Relaxed structures: Y2NiF8

Films of Y2NiF8 were cut with (001) or (110) faces. Each has the bulk's composition, and bare surfaces. Indices refer to the conventional cell of the ordered crystal (C2/m). The in-plane lattice was held at the bulk's, and all atoms relaxed.

Y2NiF8 (C2/m), spin-polarized, relaxed in r2SCAN+rVV10:
{"group": "C2/m", "cell": {"a": 9.41, "b": 7.021, "c": 4.507, "beta": 108.99}, "sites": [["F", "4i", 0.0812, 0.5, 0.8016], ["F", "4i", 0.1304, 0, 0.7523], ["F", "8j", 0.1468, 0.1925, 0.261], ["Ni", "2a", 0, 0, 0], ["Y", "4i", 0.1758, 0.5, 0.3805]]}

The (001) surface of Y2NiF8 (C2/m), 8.6 Å film, spin-polarized, relaxed in HSE06:
22
Lattice="5.8932 -0.0064 0 -1.6637 5.6535 0 0 0 20.5395" pbc="T T F"
F 3.227 0.161 6.635
F 4.983 2.505 6.635
F -1.574 5.586 6.62
Y 0.08 4.347 6.954
F 1.718 3.12 7.55
Ni 4.717 0.874 7.76
F 3.538 1.758 9.004
F -0.001 4.408 9.103
F 0.421 1.345 9.192
F 3.058 4.865 9.192
Y 1.954 2.944 9.713
Y -1.296 5.378 10.826
F 1.901 1.324 11.347
F 3.493 3.451 11.347
F 0.659 3.914 11.437
F 4.677 0.904 11.535
Ni 3.498 1.788 12.78
F -1.061 5.202 12.99
Y 0.578 3.975 13.585
F 3.232 0.157 13.904
F 4.988 2.501 13.904
F 2.232 2.736 13.92

The (001) surface of Y2NiF8 (C2/m), 8.6 Å film, spin-polarized, relaxed in PBEsol:
22
Lattice="5.8612 0 0 -1.6486 5.6246 0 0 0 20.5395" pbc="T T F"
F -1.563 5.561 6.632
F 3.22 0.172 6.685
F 4.953 2.486 6.685
Y 0.087 4.324 6.981
F 1.729 3.095 7.554
Ni 4.709 0.863 7.802
F 3.533 1.744 9.035
F 0.013 4.38 9.116
F 0.424 1.333 9.191
F 3.053 4.843 9.191
Y 1.946 2.932 9.711
Y -1.283 5.351 10.829
F 1.888 1.325 11.349
F 3.472 3.44 11.349
F 0.65 3.903 11.424
F 4.64 0.914 11.505
Ni 3.465 1.795 12.738
F -1.066 5.188 12.986
Y 0.576 3.959 13.558
F 3.22 0.172 13.855
F 4.953 2.486 13.855
F 2.227 2.722 13.907

The (001) surface of Y2NiF8 (C2/m), 8.6 Å film, spin-polarized, relaxed in r2SCAN:
22
Lattice="5.8861 -0.0072 0 -1.6625 5.6465 0 0 0 20.5395" pbc="T T F"
F -1.583 5.587 6.633
F 3.224 0.182 6.688
F 4.956 2.494 6.688
Y 0.077 4.343 6.957
F 1.727 3.108 7.538
Ni 4.721 0.865 7.807
F 3.539 1.75 9.043
F 0.007 4.396 9.108
F 0.422 1.337 9.183
F 3.06 4.858 9.183
Y 1.942 2.947 9.709
Y -1.286 5.365 10.831
F 1.896 1.328 11.356
F 3.482 3.446 11.356
F 0.649 3.915 11.432
F 4.665 0.907 11.496
Ni 3.484 1.792 12.732
F -1.071 5.203 13.002
Y 0.579 3.968 13.583
F 3.249 0.163 13.852
F 4.981 2.476 13.852
F 2.239 2.725 13.906

The (001) surface of Y2NiF8 (C2/m), 8.6 Å film, spin-polarized, relaxed in r2SCAN+rVV10:
22
Lattice="5.8695 -0.0091 0 -1.6597 5.63 0 0 0 20.5395" pbc="T T F"
F -1.586 5.575 6.637
F 3.208 0.194 6.706
F 4.926 2.488 6.706
Y 0.072 4.333 6.963
F 1.724 3.096 7.538
Ni 4.707 0.861 7.822
F 3.532 1.742 9.063
F 0.007 4.381 9.112
F 0.424 1.33 9.181
F 3.053 4.84 9.181
Y 1.932 2.94 9.709
Y -1.281 5.346 10.831
F 1.887 1.326 11.358
F 3.468 3.437 11.358
F 0.644 3.905 11.427
F 4.649 0.905 11.476
Ni 3.474 1.785 12.717
F -1.072 5.19 13.002
Y 0.58 3.953 13.576
F 3.255 0.159 13.834
F 4.973 2.453 13.834
F 2.238 2.711 13.903

The (110) surface of Y2NiF8 (C2/m), 11.0 Å film, spin-polarized, relaxed in HSE06:
22
Lattice="4.588 0.0134 0 -1.5351 5.6897 0 0 0 23.1361" pbc="T T F"
F 0.662 1.338 6.193
F 0.832 4.73 6.906
Y 3.395 0.897 7.103
F 3.076 5.349 8.211
F 3.78 2.556 8.49
Ni 0.057 4.382 8.748
F 2.328 0.575 9.116
F 1.511 3.399 9.511
Y 2.77 2.149 10.621
F -0.74 4.181 10.662
F 0.37 1.445 11.133
F 2.739 0.353 12.003
F 2.314 3.307 12.474
Y -1.196 5.339 12.515
F 0.063 4.089 13.625
F 0.781 1.223 14.02
Ni 1.517 3.105 14.389
F 2.382 4.946 14.646
F 3.086 2.153 14.925
Y 4.302 0.915 16.033
F 0.742 2.758 16.23
F 2.447 0.46 16.943

The (110) surface of Y2NiF8 (C2/m), 11.0 Å film, spin-polarized, relaxed in PBEsol:
22
Lattice="4.5278 0 0 -1.5315 5.6576 0 0 0 23.1361" pbc="T T F"
F 0.717 1.301 6.297
F 0.772 4.655 6.921
Y 3.316 0.865 7.127
F 2.975 5.268 8.237
F 3.724 2.507 8.516
Ni 0.024 4.345 8.761
F 2.257 0.558 9.122
F 1.48 3.38 9.51
Y 2.714 2.125 10.625
F -0.735 4.155 10.667
F 0.373 1.447 11.132
F 2.69 0.331 12.004
F 2.266 3.281 12.47
Y -1.182 5.31 12.511
F 0.052 4.055 13.626
F 0.806 1.22 14.014
Ni 1.508 3.09 14.375
F 2.335 4.928 14.62
F 3.084 2.167 14.899
Y 4.275 0.912 16.009
F 0.759 2.78 16.216
F 2.346 0.476 16.839

The (110) surface of Y2NiF8 (C2/m), 11.0 Å film, spin-polarized, relaxed in r2SCAN:
22
Lattice="4.5379 0.0003 0 -1.5345 5.6826 0 0 0 23.1361" pbc="T T F"
F 0.82 1.332 6.363
F 0.789 4.686 6.903
Y 3.321 0.89 7.112
F 2.976 5.298 8.225
F 3.733 2.531 8.506
Ni 0.024 4.372 8.748
F 2.263 0.566 9.11
F 1.485 3.41 9.507
Y 2.717 2.137 10.623
F -0.738 4.181 10.658
F 0.376 1.459 11.128
F 2.694 0.327 12.008
F 2.273 3.287 12.478
Y -1.181 5.331 12.513
F 0.051 4.059 13.629
F 0.807 1.22 14.026
Ni 1.512 3.096 14.388
F 2.34 4.938 14.631
F 3.097 2.171 14.911
Y 4.287 0.896 16.024
F 0.747 2.783 16.233
F 2.249 0.453 16.773

The (110) surface of Y2NiF8 (C2/m), 11.0 Å film, spin-polarized, relaxed in r2SCAN+rVV10:
22
Lattice="4.5122 -0.0022 0 -1.529 5.6668 0 0 0 23.1361" pbc="T T F"
F 0.881 1.342 6.423
F 0.776 4.662 6.908
Y 3.281 0.895 7.123
F 2.941 5.281 8.233
F 3.715 2.519 8.518
Ni 0.016 4.362 8.753
F 2.237 0.567 9.116
F 1.48 3.41 9.513
Y 2.699 2.13 10.627
F -0.731 4.172 10.661
F 0.377 1.461 11.128
F 2.675 0.317 12.009
F 2.253 3.273 12.475
Y -1.177 5.316 12.509
F 0.043 4.036 13.623
F 0.815 1.212 14.02
Ni 1.507 3.084 14.383
F 2.32 4.924 14.618
F 3.094 2.163 14.903
Y -0.229 0.884 16.013
F 0.746 2.783 16.228
F 2.171 0.437 16.713
